Relaxed structures: CaLaCd2

The amount of Sc in CaLaCd2 was varied, by putting it in place of one Ca atom in cells of 32 and 16 atoms. In each cell the atoms and the lattice relaxed.

CaLaCd2 (Fm-3m), relaxed in AM05 (Quantum ESPRESSO):
{"group": "Fm-3m", "cell": {"a": 7.669}, "sites": [["Ca", "4b", 0, 0, 0.5], ["Cd", "8c", 0.25, 0.25, 0.25], ["La", "4a", 0, 0, 0]]}

CaLaCd2 (Fm-3m), relaxed in LDA (CP2K):
{"group": "Fm-3m", "cell": {"a": 7.572}, "sites": [["Ca", "4b", 0, 0, 0.5], ["Cd", "8c", 0.25, 0.25, 0.25], ["La", "4a", 0, 0, 0]]}

Sc substituting for Ca in CaLaCd2 (Fm-3m), 12.5% Sc, relaxed in r2SCAN (VASP):
{"group": "Fm-3m", "cell": {"a": 15.429}, "sites": [["Ca", "4a", 0, 0, 0], ["Ca", "24d", 0, 0.25, 0.25], ["Cd", "32f", 0.1205, 0.1205, 0.3795], ["Cd", "32f", 0.1243, 0.1243, 0.1243], ["La", "8c", 0.25, 0.25, 0.25], ["La", "24e", 0, 0, 0.2496], ["Sc", "4b", 0, 0, 0.5]]}

Sc substituting for Ca in CaLaCd2 (Fm-3m), 12.5% Sc, relaxed in PBEsol (VASP):
{"group": "Fm-3m", "cell": {"a": 15.213}, "sites": [["Ca", "4a", 0, 0, 0], ["Ca", "24d", 0, 0.25, 0.25], ["Cd", "32f", 0.1206, 0.1206, 0.3794], ["Cd", "32f", 0.1245, 0.1245, 0.1245], ["La", "8c", 0.25, 0.25, 0.25], ["La", "24e", 0, 0, 0.2496], ["Sc", "4b", 0, 0, 0.5]]}

Sc substituting for Ca in CaLaCd2 (Fm-3m), 12.5% Sc, relaxed in LDA (CP2K):
{"group": "Fm-3m", "cell": {"a": 15.082}, "sites": [["Ca", "4a", 0, 0, 0], ["Ca", "24d", 0, 0.25, 0.25], ["Cd", "32f", 0.1199, 0.1199, 0.3801], ["Cd", "32f", 0.1248, 0.1248, 0.1248], ["La", "8c", 0.25, 0.25, 0.25], ["La", "24e", 0, 0, 0.2487], ["Sc", "4b", 0, 0, 0.5]]}

Sc substituting for Ca in CaLaCd2 (Fm-3m), 25% Sc, relaxed in r2SCAN (VASP):
{"group": "Pm-3m", "cell": {"a": 7.687}, "sites": [["Ca", "3d", 0, 0, 0.5], ["Cd", "8g", 0.2599, 0.2599, 0.2599], ["La", "1a", 0, 0, 0], ["La", "3c", 0, 0.5, 0.5], ["Sc", "1b", 0.5, 0.5, 0.5]]}

Sc substituting for Ca in CaLaCd2 (Fm-3m), 25% Sc, relaxed in PBEsol (VASP):
{"group": "Pm-3m", "cell": {"a": 7.578}, "sites": [["Ca", "3d", 0, 0, 0.5], ["Cd", "8g", 0.2593, 0.2593, 0.2593], ["La", "1a", 0, 0, 0], ["La", "3c", 0, 0.5, 0.5], ["Sc", "1b", 0.5, 0.5, 0.5]]}

Sc substituting for Ca in CaLaCd2 (Fm-3m), 25% Sc, relaxed in AM05 (Quantum ESPRESSO):
{"group": "Pm-3m", "cell": {"a": 7.606}, "sites": [["Ca", "3d", 0, 0, 0.5], ["Cd", "8g", 0.2596, 0.2596, 0.2596], ["La", "1a", 0, 0, 0], ["La", "3c", 0, 0.5, 0.5], ["Sc", "1b", 0.5, 0.5, 0.5]]}

Sc substituting for Ca in CaLaCd2 (Fm-3m), 25% Sc, relaxed in LDA (CP2K):
{"group": "Pm-3m", "cell": {"a": 7.513}, "sites": [["Ca", "3d", 0, 0, 0.5], ["Cd", "8g", 0.2598, 0.2598, 0.2598], ["La", "1a", 0, 0, 0], ["La", "3c", 0, 0.5, 0.5], ["Sc", "1b", 0.5, 0.5, 0.5]]}
